Magnetic moments of CdZn3Ni8O16 (P-4m2)

The starting structure is that of MnZn3Fe8O16 (P-4m2), with Fe replaced by Ni, and Mn replaced by Cd.

VASP relaxed the atoms and the lattice in PBE+U, with PBE PAW potentials (O, Ni_pv, Zn, Cd), a 520 eV cutoff, Gaussian smearing of 0.05 eV, U = 6.2 eV on Ni d and 4×4×3 k-points along the computed cell's own vectors. r2SCAN was run once at that geometry, with no U, from the same starting spins. The spins are collinear and spin–orbit coupling is left out, so no moment has an orbital part. An atom's moment is the part within a sphere round it, so the atoms' moments needn't add up to the cell's. In a test, such moments on V to Ni lay typically 0.2 to 0.4 μB from measured ordered moments. In a test, a search of spin orders like the one below ended with antiparallel spins for three in four known antiferromagnets, and with parallel ones for seven in eight ferromagnets.

Computing times, on virtual CPUs of a shared Intel Xeon server
Method | k-points | Work | Runs | Total CPU time
PBE+U (VASP) | 4×4×3 | 1 cell of 28 atoms, relaxed | 14 | 13 h
r2SCAN (VASP) | 4×4×3 | 1 cell of 28 atoms, fixed geometry | 1 | 86 min
A total includes any relaxation, mostly from another method's geometry, and further runs for band edges, spin states, other properties or references, whose cells and meshes can differ.

A machine-learned potential finds that the relaxed structure, once disturbed, distorts and gains about 5 meV per atom or more. In a metal, r2SCAN tends to overstate moments. The PBE+U formation energy is against the pure elements, each relaxed by the same method but with no U on Ni. It includes the fitted corrections of Wang et al. (2021) that the Materials Project uses: −0.687 eV for each O and −2.541 eV for each Ni. In a test on known compounds, such values lay typically 0.05 eV per atom from measured enthalpies, and over 0.18 in one case of ten. It doesn't show whether the crystal is stable against other compounds.

The crystal is tetragonal (P-4m2). Its 28-atom cell in fractional coordinates:
a, b, c = 5.955, 5.955, 8.389 Å; α, β, γ = 90°, 90°, 90°
O 0.5 0.2748 0.6121
O 0 0.7713 0.114
O 0.2748 0.5 0.3879
O 0.7713 0 0.886
O 0.7252 0.5 0.3879
O 0.2287 0 0.886
O 0.5 0.7252 0.6121
O 0 0.2287 0.114
O 0.5 0.2131 0.1536
O 0 0.726 0.6277
O 0.726 0 0.3723
O 0.2131 0.5 0.8464
O 0.274 0 0.3723
O 0.7869 0.5 0.8464
O 0.5 0.7869 0.1536
O 0 0.274 0.6277
Ni 0.5 0.7533 0.3815
Ni 0 0.2459 0.8695
Ni 0.2459 0 0.1305
Ni 0.7533 0.5 0.6185
Ni 0.7541 0 0.1305
Ni 0.2467 0.5 0.6185
Ni 0.5 0.2467 0.3815
Ni 0 0.7541 0.8695
Zn 0 0 0.5
Zn 0.5 0 0.7489
Zn 0 0.5 0.2511
Cd 0.5 0.5 0

Spin moments in μB, in the same order of atoms:
PBE+U: −0.18 −0.16 −0.18 −0.16 −0.18 −0.16 −0.18 −0.16 −0.21 −0.18 −0.18 −0.21 −0.18 −0.21 −0.21 −0.18 1.34 1.50 1.50 1.34 1.50 1.34 1.34 1.50 −0.02 −0.01 −0.01 −0.01
r2SCAN: −0.02 −0.01 −0.02 −0.01 −0.02 −0.01 −0.02 −0.01 −0.06 0.02 0.02 −0.06 0.02 −0.06 −0.06 0.02 0.89 1.13 1.13 0.89 1.13 0.89 0.89 1.13 0.02 0.02 0.02 0.01

Net spin moment of the 28-atom cell: PBE+U gives 8.00 μB, r2SCAN gives 8.00 μB
Formation energy: PBE+U gives −1.201 eV/atom
Volume: PBE+U gives 10.62 Å³ per atom

In PBE+U the state given has parallel spins, and no gap or one of under 0.1 eV. Its spins started with sizes of 3 μB on Ni. The crystal was first relaxed from a start with parallel spins, and two other patterns of signs were then tried at that geometry. The first state is the one given. The nearest other had antiparallel spins that don't cancel, with a net moment of 5.34 μB for this cell, and lay 31 meV per atom of Ni above it. An order that wasn't tried may lie lower. The relaxation kept the symmetry of the atoms and their starting spins. Any distortions of under 0.02 Å were then averaged out.